Relaxed structures: LaTaO4

In LaTaO4, every La atom was replaced by Sc, Y or Lu. Each began in the structure of LaTaO4, and the atoms and the lattice relaxed within its symmetry.

ScTaO4 (Cmc21), unstable to distortion according to a learned potential, relaxed in r2SCAN (our DFT code):
{"group": "Cmc2_1", "cell": {"a": 3.725, "b": 15.63, "c": 5.211}, "sites": [["O", "4a", 0, 0.1076, 0.1319], ["O", "4a", 0, 0.2919, 0.7599], ["O", "4a", 0, 0.331, 0.2549], ["O", "4a", 0, 0.4879, 0.8533], ["Sc", "4a", 0, 0.2102, 0.4472], ["Ta", "4a", 0, 0.4125, 0.5388]]}

ScTaO4 (Cmc21), unstable to distortion according to a learned potential, relaxed in HSE06 (our DFT code):
{"group": "Cmc2_1", "cell": {"a": 3.719, "b": 15.696, "c": 5.208}, "sites": [["O", "4a", 0, 0.1076, 0.3643], ["O", "4a", 0, 0.2925, 0.7397], ["O", "4a", 0, 0.3302, 0.2418], ["O", "4a", 0, 0.4912, 0.6556], ["Sc", "4a", 0, 0.2111, 0.053], ["Ta", "4a", 0, 0.4122, 0.9597]]}

LuTaO4 (Cmc21), relaxed in LDA (VASP):
{"group": "Cmc2_1", "cell": {"a": 3.788, "b": 15.161, "c": 5.287}, "sites": [["Lu", "4a", 0, 0.1988, 0.4666], ["O", "4a", 0, 0.1027, 0.1029], ["O", "4a", 0, 0.2974, 0.7595], ["O", "4a", 0, 0.3309, 0.254], ["O", "4a", 0, 0.4787, 0.8671], ["Ta", "4a", 0, 0.4137, 0.5359]]}

LuTaO4 (Cmc21), held on the lattice of LaTaO4, relaxed in r2SCAN (our DFT code):
{"group": "Cmc2_1", "cell": {"a": 3.952, "b": 14.713, "c": 5.649}, "sites": [["Lu", "4a", 0, 0.1979, 0.0564], ["O", "4a", 0, 0.0981, 0.3985], ["O", "4a", 0, 0.2956, 0.7465], ["O", "4a", 0, 0.3331, 0.2256], ["O", "4a", 0, 0.4765, 0.629], ["Ta", "4a", 0, 0.4152, 0.958]]}

LuTaO4 (Cmc21), held on the lattice of LaTaO4, relaxed in PBEsol (our DFT code):
{"group": "Cmc2_1", "cell": {"a": 3.941, "b": 14.664, "c": 5.602}, "sites": [["Lu", "4a", 0, 0.1981, 0.4442], ["O", "4a", 0, 0.0987, 0.1017], ["O", "4a", 0, 0.2951, 0.7546], ["O", "4a", 0, 0.3325, 0.2714], ["O", "4a", 0, 0.4762, 0.8714], ["Ta", "4a", 0, 0.4147, 0.5427]]}

LuTaO4 (Cmc21), held on the lattice of LaTaO4, relaxed in HSE06 (our DFT code):
{"group": "Cmc2_1", "cell": {"a": 3.94, "b": 14.799, "c": 5.636}, "sites": [["Lu", "4a", 0, 0.1984, 0.0541], ["O", "4a", 0, 0.0983, 0.3983], ["O", "4a", 0, 0.2968, 0.7458], ["O", "4a", 0, 0.3327, 0.2244], ["O", "4a", 0, 0.4784, 0.6333], ["Ta", "4a", 0, 0.4151, 0.9581]]}
